Computed properties of K2Li2TeSe (Pmc21)

K2Li2TeSe was built from NaLiTe (Pnma) by replacing Na by K, then replacing 50% of the Te by Se in an ordered pattern.

How was it computed?
The geometry is from r2SCAN (our DFT code, 500 eV cutoff) under symmetry constraints. Values from PBEsol (our DFT code) follow a separate relaxation.

Computing times, on virtual CPUs of a shared Intel Xeon server
Method | k-points | One run
r2SCAN (our DFT code) | 3×5×3 | 1.7 min on 1 CPU
r2SCAN (GPAW) | 3×5×3 | not given
PBEsol (our DFT code) | 3×5×3 | 66 s on 1 CPU
r2SCAN+rVV10 (our DFT code) | 3×5×3 | 71 s on 1 CPU
CAM-B3LYP (VASP) | 2×3×2 | not given
One run is the wall time to compute the 12-atom cell from scratch, at fixed geometry with those k-points, plus any analysis of its bands, orbitals and charges, which differs between methods.

Spin-orbit coupling is left out of the properties listed below, though the crystal holds Te.

Where are the atoms?
The crystal is orthorhombic (Pmc21). Its primitive cell in extended XYZ format, in Å:
12
Lattice="8.1277 0 0 0 4.7471 0 0 0 8.2706" pbc="T T T"
Li 5.236 1.187 0.472
Li 3.014 3.56 7.61
Li 7.078 3.56 4.796
Li 1.172 1.187 3.663
K 3.997 1.187 5.705
K 4.025 3.56 2.677
K 8.089 3.56 1.458
K 8.061 1.187 6.701
Te 6.473 1.187 3.332
Te 2.409 1.187 0.803
Se 1.638 3.56 4.995
Se 5.702 3.56 7.411

What is known of its stability?
At 0 K, r2SCAN finds no imaginary vibration at the zone centre. Its r2SCAN energy of mixing from KLiTe and KLiSe in the Pnma structure is +15 meV/atom.

What does the calculation predict?
Property | r2SCAN | PBEsol
Band gap (eV) | 3.19 | 2.56
Formation energy (eV/atom) | −1.289 | −1.100
Volume per atom (Å³) | 26.59 | 25.67
Mean static permittivity | n/a | 10.3

In r2SCAN the gap is direct; the valence edge is mainly Se p and Te p. CAM-B3LYP typically makes a semiconductor's gap 2.5 eV too wide. The hybrid CAM-B3LYP in the program VASP disagrees on the band gap, giving 6.07 eV. The hybrid HSE06 in our DFT code has no result, as it relaxes the crystal to another structure. The hybrid CAM-B3LYP in our DFT code has no result, as it relaxes the crystal to another structure.